Relaxed structures: In2GaAl3N6

The Ga and In atoms of In2GaAl3N6 were arranged in different patterns on the sites that they share. All patterns used one cell of 24 atoms with 6 of these sites, and the atoms and the lattice relaxed.

In2GaAl3N6 (P31m), P31m order with 67% unlike pairs, relaxed in PBE (VASP):
{"group": "P31m", "cell": {"a": 5.69, "c": 5.358}, "sites": [["Al", "3c", 0, 0.3271, 0.9969], ["Ga", "1a", 0, 0, 0.4997], ["In", "2b", "1/3", "2/3", 0.4974], ["N", "1a", 0, 0, 0.1233], ["N", "2b", "1/3", "2/3", 0.0882], ["N", "3c", 0, 0.3092, 0.6451]]}

In2GaAl3N6 (P31m), P31m order with 33% unlike pairs, relaxed in PBE (VASP):
{"group": "P31m", "cell": {"a": 5.683, "c": 10.752}, "sites": [["Al", "3c", 0, 0.3344, 0.0005], ["Al", "3c", 0, 0.3392, 0.4846], ["Ga", "2b", "1/3", "2/3", 0.2419], ["In", "1a", 0, 0, 0.2457], ["In", "1a", 0, 0, 0.7411], ["In", "2b", "1/3", "2/3", 0.7422], ["N", "1a", 0, 0, 0.0452], ["N", "1a", 0, 0, 0.5321], ["N", "2b", "1/3", "2/3", 0.056], ["N", "2b", "1/3", "2/3", 0.5382], ["N", "3c", 0, 0.3337, 0.8257], ["N", "3c", 0, 0.3597, 0.3087]]}
